Relaxed structures: FeCoB2

A uniaxial stress strained FeCoB2 along [100]. Positive strain is tensile. Indices refer to the conventional cell of the ordered crystal (P21/m). The atoms and the rest of the lattice relaxed, so that the only stress is the imposed one.

FeCoB2 (P21/m), spin-polarized, relaxed in r2SCAN+rVV10 (VASP):
{"group": "P2_1/m", "cell": {"a": 3.948, "b": 2.976, "c": 5.285, "beta": 91.25}, "sites": [["B", "2e", 0.1223, 0.25, 0.9686], ["B", "2e", 0.3849, 0.25, 0.4621], ["Co", "2e", 0.3782, 0.75, 0.1786], ["Fe", "2e", 0.1232, 0.75, 0.6758]]}

FeCoB2 (P21/m), +1% uniaxial strain along [100], spin-polarized, relaxed in PBE (VASP):
{"group": "P2_1/m", "cell": {"a": 3.999, "b": 3.0, "c": 5.254, "beta": 90.7}, "sites": [["B", "2e", 0.1206, 0.25, 0.9684], ["B", "2e", 0.3828, 0.25, 0.4634], ["Co", "2e", 0.3759, 0.75, 0.1772], ["Fe", "2e", 0.1255, 0.75, 0.6769]]}

FeCoB2 (P21/m), +2% uniaxial strain along [100], spin-polarized, relaxed in PBE (VASP):
{"group": "P2_1/m", "cell": {"a": 4.039, "b": 2.991, "c": 5.235, "beta": 90.68}, "sites": [["B", "2e", 0.1199, 0.25, 0.9686], ["B", "2e", 0.3834, 0.25, 0.4634], ["Co", "2e", 0.3745, 0.75, 0.1769], ["Fe", "2e", 0.1266, 0.75, 0.6759]]}

FeCoB2 (P21/m), +3% uniaxial strain along [100], spin-polarized, relaxed in PBE (VASP):
{"group": "P2_1/m", "cell": {"a": 4.079, "b": 2.982, "c": 5.217, "beta": 90.7}, "sites": [["B", "2e", 0.1191, 0.25, 0.9688], ["B", "2e", 0.3841, 0.25, 0.4636], ["Co", "2e", 0.373, 0.75, 0.1764], ["Fe", "2e", 0.1278, 0.75, 0.675]]}

FeCoB2 (P21/m), +3% uniaxial strain along [100], spin-polarized, relaxed in r2SCAN+rVV10 (VASP) (doubtful):
{"group": "P2_1/m", "cell": {"a": 4.068, "b": 2.957, "c": 5.232, "beta": 91.29}, "sites": [["B", "2e", 0.1184, 0.25, 0.9695], ["B", "2e", 0.3881, 0.25, 0.4636], ["Co", "2e", 0.3747, 0.75, 0.1765], ["Fe", "2e", 0.1252, 0.75, 0.6713]]}

FeCoB2 (P21/m), +3% uniaxial strain along [100], other dimensions held, spin-polarized, relaxed in PBE (VASP):
{"group": "P2_1/m", "cell": {"a": 4.079, "b": 3.009, "c": 5.273, "beta": 90.74}, "sites": [["B", "2e", 0.1186, 0.25, 0.969], ["B", "2e", 0.3847, 0.25, 0.4637], ["Co", "2e", 0.3739, 0.75, 0.1772], ["Fe", "2e", 0.1269, 0.75, 0.6757]]}
